Relaxed structures: Ga3PAsSb

In Ga3PAsSb, every Ga atom was replaced by Al or In. Each began in the structure of Ga3PAsSb, and the atoms and the lattice relaxed within its symmetry.

Ga3PAsSb (C222), relaxed in PBEsol:
{"group": "C222", "cell": {"a": 5.735, "b": 17.207, "c": 5.736}, "sites": [["As", "4h", 0, 0.3389, 0.5], ["Ga", "4k", 0.25, 0.25, 0.7235], ["Ga", "8l", 0.2416, 0.4243, 0.2537], ["P", "2b", 0, 0.5, 0], ["P", "2d", 0, 0, 0.5], ["Sb", "4g", 0, 0.165, 0]]}

Ga3PAsSb (C222), relaxed in HSE06:
{"group": "C222", "cell": {"a": 5.761, "b": 17.29, "c": 5.762}, "sites": [["As", "4h", 0, 0.3385, 0.5], ["Ga", "4k", 0.25, 0.25, 0.7247], ["Ga", "8l", 0.2416, 0.4241, 0.2539], ["P", "2b", 0, 0.5, 0], ["P", "2d", 0, 0, 0.5], ["Sb", "4g", 0, 0.1649, 0]]}

Al3PAsSb (C222), relaxed in PBEsol:
{"group": "C222", "cell": {"a": 5.766, "b": 17.27, "c": 5.765}, "sites": [["Al", "4k", 0.25, 0.25, 0.7216], ["Al", "8l", 0.241, 0.4247, 0.2547], ["As", "4h", 0, 0.3393, 0.5], ["P", "2b", 0, 0.5, 0], ["P", "2d", 0, 0, 0.5], ["Sb", "4g", 0, 0.1648, 0]]}

Al3PAsSb (C222), relaxed in HSE06:
{"group": "C222", "cell": {"a": 5.773, "b": 17.303, "c": 5.773}, "sites": [["Al", "4k", 0.25, 0.25, 0.7229], ["Al", "8l", 0.241, 0.4246, 0.2549], ["As", "4h", 0, 0.339, 0.5], ["P", "2b", 0, 0.5, 0], ["P", "2d", 0, 0, 0.5], ["Sb", "4g", 0, 0.1646, 0]]}

In3PAsSb (C222), relaxed in PBEsol:
{"group": "C222", "cell": {"a": 6.156, "b": 18.485, "c": 6.164}, "sites": [["As", "4h", 0, 0.3388, 0.5], ["In", "4k", 0.25, 0.25, 0.7244], ["In", "8l", 0.2427, 0.424, 0.2538], ["P", "2b", 0, 0.5, 0], ["P", "2d", 0, 0, 0.5], ["Sb", "4g", 0, 0.1651, 0]]}

In3PAsSb (C222), relaxed in HSE06:
{"group": "C222", "cell": {"a": 6.183, "b": 18.553, "c": 6.185}, "sites": [["As", "4h", 0, 0.3385, 0.5], ["In", "4k", 0.25, 0.25, 0.7258], ["In", "8l", 0.2425, 0.4238, 0.254], ["P", "2b", 0, 0.5, 0], ["P", "2d", 0, 0, 0.5], ["Sb", "4g", 0, 0.1649, 0]]}

Al3PAsSb (C222), held on the lattice of Ga3PAsSb, relaxed in r2SCAN:
{"group": "C222", "cell": {"a": 5.75, "b": 17.254, "c": 5.751}, "sites": [["Al", "4k", 0.25, 0.25, 0.7222], ["Al", "8l", 0.2408, 0.4246, 0.255], ["As", "4h", 0, 0.339, 0.5], ["P", "2b", 0, 0.5, 0], ["P", "2d", 0, 0, 0.5], ["Sb", "4g", 0, 0.1647, 0]]}

Al3PAsSb (C222), held on the lattice of Ga3PAsSb, relaxed in PBEsol:
{"group": "C222", "cell": {"a": 5.735, "b": 17.207, "c": 5.736}, "sites": [["Al", "4k", 0.25, 0.25, 0.721], ["Al", "8l", 0.2411, 0.4248, 0.2546], ["As", "4h", 0, 0.3394, 0.5], ["P", "2b", 0, 0.5, 0], ["P", "2d", 0, 0, 0.5], ["Sb", "4g", 0, 0.165, 0]]}

Al3PAsSb (C222), held on the lattice of Ga3PAsSb, relaxed in HSE06:
{"group": "C222", "cell": {"a": 5.761, "b": 17.29, "c": 5.762}, "sites": [["Al", "4k", 0.25, 0.25, 0.7227], ["Al", "8l", 0.241, 0.4246, 0.2549], ["As", "4h", 0, 0.339, 0.5], ["P", "2b", 0, 0.5, 0], ["P", "2d", 0, 0, 0.5], ["Sb", "4g", 0, 0.1647, 0]]}
